Relaxed structures from a DFT study of Zn on Mo's site in MoS2 (P63/mmc)

They can include metastable forms and reference structures, such as a clean host or a free molecule. Learned potentials proposed many of the starting structures, and made any amorphous part.

A periodic cell (Mo17S36Zn, charge -2), relaxed in r2SCAN+rVV10:
54
Lattice="9.5196 0 0 4.7598 8.2442 0 0 0 12.4361" pbc="T T T"
S 1.654 0.849 1.54
S 4.75 0.919 1.546
S 7.864 0.869 1.544
S 9.504 3.756 1.546
S 7.965 6.426 1.52
S 11.092 6.41 1.53
S 3.176 3.67 1.559
S 6.367 3.662 1.56
S 4.765 6.443 1.563
Mo 3.201 1.831 3.1
Mo 6.292 1.823 3.103
Zn 9.524 1.846 3.12
Mo 4.771 4.593 3.101
Mo 11.114 4.622 3.102
Mo 7.934 4.658 3.101
Mo 6.423 7.283 3.099
Mo 9.519 7.323 3.101
Mo 12.638 7.277 3.102
S 3.176 3.67 4.643
S 6.366 3.662 4.644
S 4.767 6.443 4.639
S 1.655 0.846 4.662
S 4.749 0.917 4.658
S 7.856 0.862 4.67
S 9.504 3.761 4.665
S 7.964 6.427 4.682
S 11.092 6.408 4.674
S 3.172 1.832 7.769
S 6.347 1.829 7.767
S 9.519 1.832 7.77
S 4.759 4.581 7.771
S 7.933 4.58 7.769
S 11.104 4.579 7.768
S 6.345 7.329 7.77
S 9.52 7.33 7.77
S 12.691 7.33 7.767
Mo 1.592 0.919 9.326
Mo 4.763 0.922 9.326
Mo 7.935 0.918 9.326
Mo 3.175 3.666 9.326
Mo 6.351 3.666 9.326
Mo 9.523 3.669 9.326
Mo 4.763 6.418 9.327
Mo 7.935 6.415 9.326
Mo 11.112 6.414 9.326
S 3.171 1.83 10.886
S 6.348 1.829 10.886
S 9.519 1.831 10.882
S 4.76 4.579 10.882
S 7.932 4.578 10.883
S 11.106 4.579 10.884
S 6.347 7.33 10.884
S 9.521 7.327 10.883
S 12.691 7.33 10.885

A periodic cell (Mo17S36Zn, charge -2, atomic moments summing to 1.7 μB), relaxed in r2SCAN+rVV10:
54
Lattice="9.5196 0 0 4.7598 8.2442 0 0 0 12.4361" pbc="T T T"
S 1.662 0.859 1.535
S 4.774 0.903 1.523
S 9.51 3.772 1.531
S 7.947 6.426 1.522
S 11.101 6.439 1.525
S 7.908 0.902 1.558
S 3.137 3.645 1.572
S 6.353 3.665 1.563
S 4.761 6.413 1.562
Mo 3.231 1.777 3.103
Mo 6.293 1.815 3.102
Zn 9.572 1.878 3.117
Mo 4.746 4.57 3.103
Mo 7.907 4.653 3.103
Mo 11.087 4.66 3.101
Mo 6.388 7.266 3.103
Mo 9.522 7.333 3.102
Mo 12.657 7.286 3.105
S 3.136 3.646 4.633
S 6.353 3.664 4.641
S 4.762 6.412 4.646
S 1.667 0.857 4.673
S 4.776 0.902 4.683
S 7.903 0.895 4.655
S 9.509 3.774 4.678
S 7.948 6.425 4.683
S 11.1 6.436 4.68
S 3.172 1.83 7.768
S 6.346 1.829 7.767
S 9.519 1.832 7.768
S 4.757 4.579 7.77
S 7.932 4.578 7.768
S 11.103 4.579 7.767
S 6.344 7.328 7.769
S 9.518 7.33 7.77
S 12.691 7.331 7.766
Mo 1.591 0.918 9.325
Mo 4.763 0.92 9.326
Mo 7.936 0.919 9.325
Mo 3.175 3.666 9.325
Mo 6.349 3.665 9.325
Mo 9.522 3.669 9.326
Mo 4.761 6.416 9.325
Mo 7.934 6.414 9.325
Mo 11.111 6.415 9.324
S 3.17 1.829 10.884
S 6.348 1.828 10.885
S 9.519 1.831 10.882
S 4.758 4.578 10.881
S 7.931 4.578 10.881
S 11.105 4.579 10.883
S 6.344 7.329 10.883
S 9.52 7.326 10.881
S 12.691 7.33 10.884

A periodic cell (Mo17S36Zn), relaxed in r2SCAN+rVV10:
54
Lattice="9.5196 0 0 4.7598 8.2442 0 0 0 12.4361" pbc="T T T"
S 1.716 0.806 1.507
S 9.488 3.828 1.527
S 7.965 6.429 1.499
S 4.801 0.92 1.563
S 7.957 0.923 1.57
S 3.13 3.644 1.573
S 6.352 3.667 1.563
S 4.763 6.405 1.555
S 11.126 6.443 1.563
Mo 3.196 1.767 3.101
Mo 6.338 1.84 3.12
Zn 9.644 1.904 3.09
Mo 4.742 4.566 3.112
Mo 11.059 4.635 3.11
Mo 7.879 4.684 3.118
Mo 6.405 7.226 3.104
Mo 9.527 7.335 3.112
Mo 12.7 7.308 3.116
S 3.127 3.637 4.641
S 1.687 0.82 4.679
S 4.783 0.92 4.66
S 7.945 0.919 4.665
S 6.348 3.67 4.671
S 9.491 3.827 4.701
S 4.768 6.405 4.666
S 7.96 6.437 4.722
S 11.122 6.439 4.663
S 3.183 1.836 7.771
S 6.357 1.836 7.77
S 9.532 1.838 7.772
S 4.766 4.584 7.773
S 7.942 4.586 7.771
S 11.116 4.587 7.769
S 6.356 7.335 7.774
S 9.531 7.337 7.772
S 12.704 7.336 7.77
Mo 1.602 0.925 9.326
Mo 4.775 0.927 9.325
Mo 7.949 0.927 9.325
Mo 3.186 3.673 9.325
Mo 6.361 3.673 9.324
Mo 9.534 3.676 9.323
Mo 4.773 6.422 9.325
Mo 7.947 6.422 9.325
Mo 11.123 6.422 9.324
S 3.184 1.837 10.881
S 6.358 1.838 10.879
S 9.53 1.839 10.878
S 4.767 4.584 10.877
S 7.942 4.586 10.875
S 11.115 4.588 10.878
S 6.356 7.333 10.878
S 9.533 7.334 10.877
S 12.702 7.335 10.879

A periodic cell (Mo17S36Zn, atomic moments summing to 1.7 μB), relaxed in r2SCAN+rVV10:
54
Lattice="9.5196 0 0 4.7598 8.2442 0 0 0 12.4361" pbc="T T T"
S 1.668 0.842 1.519
S 7.897 0.881 1.534
S 9.497 3.769 1.537
S 4.762 6.416 1.549
S 7.95 6.422 1.529
S 11.1 6.419 1.543
S 4.777 0.919 1.555
S 3.156 3.658 1.561
S 6.359 3.656 1.563
Mo 3.188 1.801 3.095
Mo 6.321 1.82 3.117
Zn 9.559 1.861 3.127
Mo 4.756 4.576 3.103
Mo 7.928 4.641 3.11
Mo 11.086 4.621 3.109
Mo 6.392 7.287 3.097
Mo 9.523 7.332 3.103
Mo 12.664 7.302 3.091
S 3.156 3.655 4.644
S 4.757 6.423 4.644
S 1.656 0.842 4.677
S 4.756 0.916 4.654
S 7.88 0.886 4.683
S 6.354 3.665 4.658
S 9.503 3.793 4.693
S 7.947 6.428 4.677
S 11.11 6.433 4.66
S 3.173 1.83 7.772
S 6.345 1.828 7.769
S 9.519 1.831 7.771
S 4.758 4.579 7.773
S 7.932 4.579 7.771
S 11.105 4.579 7.769
S 6.344 7.327 7.773
S 9.519 7.329 7.772
S 12.692 7.328 7.771
Mo 1.591 0.919 9.325
Mo 4.764 0.92 9.325
Mo 7.936 0.92 9.324
Mo 3.175 3.667 9.325
Mo 6.35 3.666 9.323
Mo 9.523 3.669 9.323
Mo 4.763 6.417 9.326
Mo 7.935 6.415 9.324
Mo 11.111 6.416 9.323
S 3.171 1.83 10.879
S 6.346 1.831 10.878
S 9.518 1.833 10.877
S 4.758 4.578 10.876
S 7.931 4.579 10.876
S 11.104 4.58 10.877
S 6.345 7.328 10.878
S 9.519 7.327 10.877
S 12.689 7.329 10.879

A periodic cell (Mo17S36Zn, charge -1, atomic moments summing to 0.8 μB), relaxed in r2SCAN+rVV10:
54
Lattice="9.5196 0 0 4.7598 8.2442 0 0 0 12.4361" pbc="T T T"
S 1.676 0.833 1.529
S 4.769 0.912 1.547
S 9.494 3.792 1.533
S 7.954 6.427 1.511
S 11.101 6.428 1.541
S 7.903 0.894 1.552
S 3.144 3.65 1.566
S 6.355 3.662 1.558
S 4.76 6.419 1.556
Mo 3.201 1.789 3.102
Mo 6.309 1.825 3.104
Zn 9.575 1.875 3.119
Mo 4.752 4.575 3.103
Mo 11.081 4.634 3.103
Mo 7.904 4.666 3.104
Mo 6.401 7.257 3.101
Mo 9.517 7.329 3.103
Mo 12.665 7.292 3.103
S 3.144 3.649 4.639
S 6.354 3.662 4.649
S 4.76 6.419 4.649
S 1.678 0.831 4.676
S 4.768 0.911 4.66
S 7.896 0.888 4.662
S 9.495 3.797 4.681
S 7.953 6.428 4.695
S 11.101 6.427 4.664
S 3.172 1.83 7.77
S 6.346 1.83 7.769
S 9.519 1.831 7.77
S 4.757 4.579 7.771
S 7.931 4.579 7.77
S 11.104 4.579 7.769
S 6.344 7.327 7.771
S 9.519 7.33 7.771
S 12.691 7.329 7.769
Mo 1.59 0.918 9.325
Mo 4.763 0.921 9.325
Mo 7.936 0.919 9.325
Mo 3.175 3.666 9.325
Mo 6.349 3.666 9.325
Mo 9.522 3.668 9.324
Mo 4.762 6.416 9.325
Mo 7.935 6.415 9.325
Mo 11.111 6.415 9.325
S 3.171 1.83 10.882
S 6.346 1.829 10.882
S 9.518 1.831 10.88
S 4.757 4.578 10.879
S 7.931 4.578 10.878
S 11.105 4.579 10.88
S 6.344 7.327 10.88
S 9.52 7.327 10.879
S 12.691 7.329 10.881

A periodic cell (Mo17S36Zn, charge -1, atomic moments summing to 2.5 μB), relaxed in r2SCAN+rVV10:
54
Lattice="9.5196 0 0 4.7598 8.2442 0 0 0 12.4361" pbc="T T T"
S 1.653 0.86 1.524
S 4.771 0.911 1.539
S 7.901 0.893 1.54
S 9.504 3.759 1.524
S 7.946 6.423 1.535
S 11.103 6.427 1.538
S 3.154 3.656 1.563
S 6.355 3.662 1.562
S 4.761 6.418 1.561
Mo 3.208 1.799 3.102
Mo 6.308 1.812 3.106
Zn 9.56 1.867 3.118
Mo 4.75 4.573 3.103
Mo 7.928 4.634 3.104
Mo 11.094 4.629 3.104
Mo 6.388 7.297 3.102
Mo 9.523 7.332 3.103
Mo 12.656 7.303 3.102
S 3.154 3.654 4.643
S 6.354 3.664 4.646
S 4.761 6.418 4.644
S 1.654 0.857 4.683
S 4.767 0.91 4.668
S 7.892 0.891 4.675
S 9.505 3.765 4.688
S 7.946 6.423 4.67
S 11.105 6.428 4.667
S 3.172 1.83 7.77
S 6.346 1.829 7.769
S 9.519 1.831 7.77
S 4.758 4.58 7.771
S 7.932 4.579 7.769
S 11.104 4.579 7.769
S 6.344 7.328 7.77
S 9.518 7.328 7.771
S 12.692 7.33 7.769
Mo 1.591 0.919 9.325
Mo 4.763 0.92 9.326
Mo 7.936 0.919 9.325
Mo 3.175 3.666 9.325
Mo 6.35 3.666 9.324
Mo 9.523 3.669 9.325
Mo 4.762 6.416 9.326
Mo 7.934 6.415 9.325
Mo 11.111 6.415 9.324
S 3.171 1.83 10.882
S 6.347 1.83 10.881
S 9.519 1.832 10.879
S 4.758 4.578 10.879
S 7.932 4.578 10.88
S 11.105 4.58 10.88
S 6.345 7.328 10.881
S 9.519 7.326 10.879
S 12.69 7.329 10.881

A periodic cell (Mo17S36Zn, charge -4), relaxed in r2SCAN+rVV10:
54
Lattice="9.5196 0 0 4.7598 8.2442 0 0 0 12.4361" pbc="T T T"
S 4.747 0.895 1.526
S 9.491 3.748 1.544
S 11.083 6.426 1.531
S 1.618 0.864 1.568
S 7.871 0.884 1.563
S 3.139 3.643 1.583
S 6.336 3.656 1.575
S 4.75 6.412 1.59
S 7.929 6.422 1.551
Mo 3.223 1.785 3.123
Mo 6.253 1.805 3.114
Zn 9.542 1.85 3.114
Mo 4.738 4.566 3.119
Mo 7.907 4.638 3.111
Mo 11.086 4.646 3.112
Mo 6.379 7.276 3.129
Mo 9.506 7.324 3.119
Mo 12.625 7.261 3.123
S 6.343 3.656 4.649
S 1.638 0.855 4.691
S 4.755 0.894 4.712
S 7.881 0.881 4.668
S 3.134 3.648 4.652
S 9.492 3.725 4.671
S 4.744 6.405 4.664
S 7.936 6.411 4.689
S 11.08 6.415 4.705
S 3.174 1.831 7.765
S 6.348 1.823 7.762
S 9.522 1.835 7.768
S 4.764 4.583 7.762
S 7.929 4.577 7.766
S 11.104 4.579 7.767
S 6.341 7.325 7.766
S 9.521 7.33 7.765
S 12.689 7.335 7.758
Mo 1.594 0.913 9.324
Mo 4.764 0.919 9.328
Mo 7.936 0.919 9.328
Mo 3.181 3.669 9.327
Mo 6.347 3.657 9.327
Mo 9.52 3.675 9.331
Mo 4.755 6.418 9.328
Mo 7.932 6.414 9.328
Mo 11.111 6.416 9.327
S 3.171 1.83 10.89
S 6.35 1.825 10.899
S 9.523 1.833 10.887
S 4.764 4.582 10.892
S 7.925 4.578 10.888
S 11.107 4.581 10.888
S 6.342 7.328 10.89
S 9.522 7.329 10.891
S 12.688 7.335 10.893

A periodic cell (Mo17S36Zn, charge -3, atomic moments summing to 0.8 μB), relaxed in r2SCAN+rVV10:
54
Lattice="9.5196 0 0 4.7598 8.2442 0 0 0 12.4361" pbc="T T T"
S 1.644 0.863 1.543
S 4.757 0.912 1.527
S 9.507 3.749 1.541
S 7.958 6.427 1.526
S 11.095 6.419 1.524
S 7.881 0.884 1.551
S 3.168 3.663 1.563
S 6.362 3.665 1.562
S 4.766 6.433 1.569
Mo 3.221 1.816 3.103
Mo 6.279 1.818 3.102
Zn 9.538 1.855 3.118
Mo 4.763 4.585 3.102
Mo 11.112 4.636 3.101
Mo 7.93 4.654 3.1
Mo 6.413 7.285 3.104
Mo 9.519 7.327 3.102
Mo 12.637 7.275 3.105
S 3.167 3.664 4.641
S 6.364 3.665 4.638
S 4.766 6.431 4.642
S 1.65 0.86 4.666
S 4.759 0.911 4.678
S 7.875 0.877 4.663
S 9.506 3.749 4.667
S 7.959 6.425 4.678
S 11.094 6.415 4.681
S 3.172 1.831 7.765
S 6.348 1.827 7.763
S 9.519 1.833 7.767
S 4.76 4.581 7.766
S 7.933 4.579 7.766
S 11.104 4.579 7.764
S 6.344 7.328 7.766
S 9.52 7.33 7.767
S 12.691 7.332 7.762
Mo 1.592 0.917 9.324
Mo 4.763 0.921 9.326
Mo 7.935 0.918 9.325
Mo 3.175 3.666 9.325
Mo 6.35 3.663 9.325
Mo 9.522 3.67 9.327
Mo 4.761 6.418 9.326
Mo 7.934 6.415 9.326
Mo 11.112 6.414 9.325
S 3.17 1.829 10.888
S 6.349 1.827 10.889
S 9.52 1.831 10.883
S 4.761 4.579 10.885
S 7.931 4.578 10.884
S 11.105 4.579 10.885
S 6.345 7.33 10.886
S 9.521 7.327 10.885
S 12.69 7.332 10.888

A periodic cell (Mo17S36Zn, atomic moments summing to 1.7 μB), relaxed in r2SCAN+rVV10:
54
Lattice="9.5196 0 0 4.7598 8.2442 0 0 0 12.4361" pbc="T T T"
S 1.676 0.815 1.518
S 7.809 0.832 1.483
S 4.741 0.901 1.587
S 3.131 3.64 1.609
S 6.34 3.647 1.593
S 9.485 3.767 1.555
S 4.744 6.398 1.578
S 7.936 6.402 1.566
S 11.075 6.396 1.576
Zn 9.516 1.8 2.899
Mo 3.174 1.782 3.145
Mo 6.306 1.802 3.126
Mo 4.739 4.563 3.138
Mo 6.378 7.278 3.128
Mo 9.507 7.318 3.139
Mo 12.645 7.292 3.111
Mo 7.921 4.627 3.151
Mo 11.062 4.613 3.158
S 7.936 0.912 4.636
S 1.615 0.853 4.677
S 4.759 0.905 4.686
S 3.14 3.642 4.688
S 6.34 3.64 4.684
S 9.491 3.758 4.708
S 4.739 6.416 4.672
S 7.923 6.417 4.715
S 11.102 6.43 4.696
S 3.161 1.837 7.772
S 6.337 1.836 7.771
S 9.509 1.839 7.776
S 4.748 4.587 7.771
S 7.923 4.587 7.771
S 11.093 4.587 7.771
S 6.335 7.338 7.773
S 9.509 7.337 7.772
S 12.682 7.338 7.771
Mo 1.579 0.926 9.33
Mo 4.752 0.928 9.326
Mo 7.925 0.927 9.329
Mo 3.165 3.674 9.324
Mo 6.338 3.674 9.323
Mo 9.512 3.676 9.327
Mo 4.752 6.423 9.324
Mo 7.924 6.423 9.325
Mo 11.099 6.423 9.325
S 3.163 1.841 10.881
S 6.334 1.841 10.88
S 9.508 1.84 10.885
S 4.748 4.586 10.878
S 7.919 4.588 10.878
S 11.097 4.588 10.879
S 6.335 7.333 10.88
S 9.509 7.335 10.88
S 12.681 7.333 10.88

A periodic cell (Mo17S36Zn, atomic moments summing to 1.7 μB), relaxed in r2SCAN+rVV10:
54
Lattice="9.5196 0 0 4.7598 8.2442 0 0 0 12.4361" pbc="T T T"
S 7.884 0.822 1.473
S 4.746 0.86 1.511
S 3.153 3.59 1.54
S 6.369 3.611 1.51
S 11.099 6.341 1.499
S 4.78 6.366 1.509
S 7.949 6.366 1.495
S 1.598 0.828 1.583
S 9.503 3.637 1.577
Mo 6.331 1.756 3.029
Mo 12.669 7.253 3.023
Mo 3.203 1.74 3.092
Mo 4.765 4.521 3.062
Mo 7.941 4.589 3.078
Mo 11.094 4.566 3.088
Mo 6.409 7.235 3.082
Mo 9.533 7.274 3.064
Zn 9.645 1.841 3.426
S 7.896 0.829 4.623
S 4.807 0.858 4.613
S 3.177 3.608 4.624
S 6.364 3.593 4.601
S 4.756 6.37 4.599
S 11.133 6.392 4.617
S 1.75 0.748 4.738
S 9.513 3.804 4.729
S 7.966 6.368 4.65
S 3.177 1.834 7.771
S 6.345 1.833 7.771
S 9.52 1.832 7.764
S 4.76 4.581 7.772
S 7.929 4.582 7.772
S 11.11 4.583 7.77
S 6.345 7.324 7.774
S 9.52 7.33 7.771
S 12.694 7.328 7.771
Mo 1.591 0.92 9.322
Mo 4.764 0.921 9.327
Mo 7.936 0.92 9.323
Mo 3.176 3.668 9.327
Mo 6.35 3.667 9.327
Mo 9.523 3.669 9.32
Mo 4.762 6.416 9.329
Mo 7.936 6.416 9.327
Mo 11.111 6.417 9.326
S 3.17 1.831 10.88
S 6.348 1.831 10.881
S 9.521 1.834 10.874
S 4.759 4.579 10.88
S 7.936 4.579 10.878
S 11.103 4.58 10.879
S 6.347 7.332 10.88
S 9.521 7.329 10.88
S 12.691 7.331 10.881

A periodic cell (Mo17S36Zn, charge -1, atomic moments summing to 0.8 μB), relaxed in r2SCAN+rVV10:
54
Lattice="9.5196 0 0 4.7598 8.2442 0 0 0 12.4361" pbc="T T T"
S 1.709 0.815 1.483
S 7.798 0.865 1.477
S 7.947 6.413 1.544
S 4.74 0.923 1.567
S 3.111 3.667 1.607
S 6.331 3.683 1.593
S 9.475 3.78 1.586
S 4.732 6.424 1.571
S 11.067 6.419 1.572
Zn 9.544 1.759 2.853
Mo 3.185 1.8 3.127
Mo 6.284 1.838 3.113
Mo 4.727 4.593 3.133
Mo 6.387 7.273 3.104
Mo 9.497 7.342 3.133
Mo 12.636 7.314 3.105
Mo 11.052 4.649 3.166
Mo 7.886 4.672 3.158
S 1.615 0.879 4.637
S 7.944 0.96 4.594
S 4.752 0.931 4.684
S 3.126 3.659 4.679
S 6.323 3.668 4.681
S 9.481 3.809 4.722
S 4.737 6.452 4.658
S 7.918 6.455 4.724
S 11.092 6.463 4.698
S 3.158 1.828 7.774
S 6.336 1.828 7.773
S 9.508 1.83 7.778
S 4.745 4.578 7.773
S 7.92 4.578 7.774
S 11.091 4.578 7.772
S 6.332 7.329 7.777
S 9.508 7.329 7.774
S 12.679 7.331 7.773
Mo 1.577 0.917 9.334
Mo 4.75 0.919 9.329
Mo 7.923 0.917 9.333
Mo 3.161 3.665 9.328
Mo 6.336 3.665 9.327
Mo 9.509 3.667 9.33
Mo 4.749 6.413 9.328
Mo 7.922 6.413 9.328
Mo 11.098 6.413 9.328
S 3.162 1.832 10.886
S 6.332 1.831 10.885
S 9.507 1.832 10.89
S 4.746 4.577 10.883
S 7.918 4.578 10.883
S 11.094 4.579 10.885
S 6.333 7.322 10.885
S 9.508 7.326 10.884
S 12.679 7.324 10.885

A periodic cell (Mo37S76Zn, charge -1, atomic moments summing to 0.8 μB), relaxed in r2SCAN+rVV10:
114
Lattice="-11.1062 -8.2442 0 1.5866 -13.7404 0 -3.1732 -5.4962 12.4361" pbc="T T T"
S -7.842 -21.118 1.547
S -9.52 -18.213 1.538
S -4.778 -15.6 1.548
S -1.621 -15.599 1.55
S -7.932 -15.531 1.546
S -3.211 -12.855 1.542
S -0.075 -12.863 1.549
S -9.523 -12.802 1.545
S -6.346 -12.83 1.546
S -7.894 -10.102 1.546
S -4.73 -10.092 1.547
S -6.294 -7.356 1.543
S -3.151 -7.339 1.55
S -0.004 -7.279 1.544
S -4.77 -4.598 1.548
S -1.592 -4.564 1.55
S -6.375 -18.342 1.567
S -11.107 -10.053 1.563
S -1.551 -10.097 1.57
Mo -6.278 -20.205 3.107
Zn -9.498 -20.127 3.126
Mo -4.771 -17.426 3.107
Mo -7.933 -17.336 3.107
Mo -6.346 -14.652 3.106
Mo -3.203 -14.679 3.107
Mo -0.048 -14.691 3.108
Mo -9.521 -14.621 3.107
Mo -1.647 -11.963 3.108
Mo -11.108 -11.893 3.106
Mo -7.923 -11.916 3.106
Mo -4.767 -11.922 3.106
Mo -9.46 -9.199 3.107
Mo -6.309 -9.182 3.106
Mo -3.152 -9.173 3.107
Mo 0.005 -9.079 3.108
Mo -4.734 -6.429 3.106
Mo -1.584 -6.392 3.107
Mo -3.191 -3.679 3.106
S -6.374 -18.342 4.647
S -1.552 -10.096 4.645
S -7.839 -21.12 4.671
S -3.183 -18.339 4.664
S -9.521 -18.206 4.684
S -4.778 -15.6 4.665
S -1.622 -15.601 4.664
S -11.11 -15.522 4.67
S -7.932 -15.53 4.668
S -3.213 -12.856 4.672
S -0.082 -12.867 4.674
S -9.523 -12.802 4.667
S -6.347 -12.83 4.666
S -11.106 -10.054 4.651
S -7.893 -10.102 4.667
S -4.73 -10.093 4.665
S -6.293 -7.356 4.669
S -3.151 -7.339 4.663
S -1.592 -4.565 4.663
S -11.106 -22.901 7.769
S -9.518 -20.152 7.765
S -6.344 -20.151 7.768
S -11.106 -17.402 7.767
S -7.931 -17.403 7.767
S -4.758 -17.405 7.771
S -1.585 -17.403 7.774
S -12.692 -14.654 7.772
S -9.519 -14.655 7.771
S -6.344 -14.656 7.77
S -3.17 -14.656 7.771
S -11.107 -11.907 7.772
S -7.933 -11.908 7.771
S -4.759 -11.908 7.77
S -1.586 -11.908 7.767
S -9.519 -9.16 7.768
S -6.346 -9.159 7.77
S -3.172 -9.159 7.769
S -4.758 -6.41 7.772
Mo -9.519 -23.816 9.326
Mo -11.105 -21.068 9.322
Mo -7.932 -21.068 9.322
Mo -12.692 -18.32 9.325
Mo -9.519 -18.32 9.321
Mo -6.344 -18.32 9.326
Mo -3.172 -18.32 9.329
Mo -11.106 -15.572 9.326
Mo -7.931 -15.572 9.325
Mo -4.758 -15.572 9.325
Mo -1.585 -15.571 9.329
Mo -12.692 -12.824 9.33
Mo -9.519 -12.823 9.327
Mo -6.346 -12.824 9.325
Mo -3.172 -12.824 9.325
Mo -7.933 -10.075 9.325
Mo -4.759 -10.076 9.325
Mo -6.345 -7.327 9.326
Mo -3.172 -7.328 9.326
S -11.104 -22.897 10.883
S -7.933 -22.899 10.881
S -12.691 -20.152 10.88
S -9.518 -20.151 10.877
S -6.346 -20.152 10.88
S -11.105 -17.405 10.879
S -7.933 -17.405 10.879
S -4.759 -17.404 10.884
S -1.585 -17.403 10.887
S -12.692 -14.657 10.884
S -9.519 -14.656 10.881
S -6.344 -14.657 10.881
S -3.172 -14.655 10.883
S -11.105 -11.907 10.885
S -7.932 -11.907 10.881
S -4.759 -11.908 10.88
S -6.346 -9.159 10.881
S -3.172 -9.16 10.881
S -4.759 -6.412 10.884

A periodic cell (Mo37S76Zn, charge -2, atomic moments summing to 1.7 μB), relaxed in r2SCAN+rVV10:
114
Lattice="-11.1062 -8.2442 0 1.5866 -13.7404 0 -3.1732 -5.4962 12.4361" pbc="T T T"
S -7.847 -21.11 1.545
S -9.517 -18.217 1.54
S -4.78 -15.595 1.55
S -1.62 -15.595 1.548
S -7.935 -15.518 1.54
S -9.527 -12.797 1.547
S -6.349 -12.824 1.546
S -3.208 -12.849 1.544
S -7.908 -10.094 1.546
S -4.739 -10.092 1.548
S -6.296 -7.357 1.54
S -0.005 -7.284 1.544
S -6.386 -18.347 1.575
S -0.058 -12.854 1.562
S -11.114 -10.059 1.56
S -1.566 -10.093 1.566
S -3.155 -7.338 1.55
S -4.777 -4.595 1.55
S -1.598 -4.566 1.551
Mo -6.273 -20.218 3.106
Zn -9.484 -20.119 3.121
Mo -4.779 -17.423 3.106
Mo -7.947 -17.31 3.106
Mo -3.201 -14.676 3.107
Mo -0.043 -14.689 3.108
Mo -9.522 -14.619 3.106
Mo -6.348 -14.644 3.106
Mo -11.116 -11.894 3.107
Mo -7.923 -11.909 3.106
Mo -4.769 -11.921 3.106
Mo -1.643 -11.948 3.107
Mo -9.483 -9.211 3.107
Mo -6.317 -9.178 3.106
Mo -3.161 -9.171 3.106
Mo -0.02 -9.084 3.107
Mo -4.738 -6.428 3.106
Mo -1.585 -6.391 3.106
Mo -3.198 -3.674 3.106
S -6.386 -18.347 4.638
S -1.566 -10.092 4.647
S -7.844 -21.113 4.673
S -3.19 -18.336 4.662
S -9.518 -18.213 4.678
S -4.78 -15.595 4.663
S -1.621 -15.597 4.665
S -11.112 -15.528 4.668
S -7.935 -15.519 4.672
S -0.064 -12.858 4.66
S -9.526 -12.798 4.665
S -6.35 -12.824 4.666
S -3.209 -12.85 4.669
S -11.114 -10.06 4.654
S -7.907 -10.095 4.666
S -4.739 -10.092 4.664
S -6.295 -7.358 4.671
S -3.155 -7.338 4.662
S -1.598 -4.566 4.662
S -11.106 -22.9 7.767
S -9.518 -20.152 7.764
S -6.344 -20.15 7.767
S -11.106 -17.402 7.766
S -7.931 -17.404 7.766
S -4.758 -17.404 7.771
S -1.585 -17.403 7.773
S -12.693 -14.654 7.772
S -9.52 -14.655 7.77
S -6.344 -14.656 7.77
S -3.17 -14.656 7.77
S -11.107 -11.908 7.771
S -7.933 -11.908 7.771
S -4.759 -11.908 7.769
S -1.585 -11.908 7.766
S -9.519 -9.159 7.766
S -6.346 -9.159 7.769
S -3.172 -9.159 7.769
S -4.758 -6.41 7.772
Mo -9.52 -23.816 9.326
Mo -11.105 -21.069 9.322
Mo -7.932 -21.068 9.322
Mo -12.692 -18.321 9.325
Mo -9.519 -18.32 9.321
Mo -6.345 -18.32 9.327
Mo -3.172 -18.321 9.33
Mo -11.107 -15.573 9.326
Mo -7.932 -15.573 9.325
Mo -4.758 -15.573 9.326
Mo -1.585 -15.572 9.329
Mo -12.692 -12.824 9.331
Mo -9.52 -12.824 9.328
Mo -6.346 -12.825 9.326
Mo -3.172 -12.825 9.325
Mo -7.934 -10.075 9.325
Mo -4.76 -10.076 9.325
Mo -6.345 -7.327 9.326
Mo -3.173 -7.328 9.327
S -11.104 -22.898 10.884
S -7.933 -22.899 10.882
S -12.691 -20.152 10.881
S -9.518 -20.151 10.878
S -6.346 -20.152 10.882
S -11.105 -17.405 10.88
S -7.933 -17.404 10.881
S -4.758 -17.403 10.886
S -1.585 -17.403 10.888
S -12.692 -14.656 10.886
S -9.519 -14.656 10.883
S -6.345 -14.656 10.882
S -3.172 -14.655 10.885
S -11.105 -11.906 10.886
S -7.932 -11.907 10.882
S -4.759 -11.908 10.882
S -6.346 -9.159 10.882
S -3.172 -9.16 10.882
S -4.759 -6.411 10.887
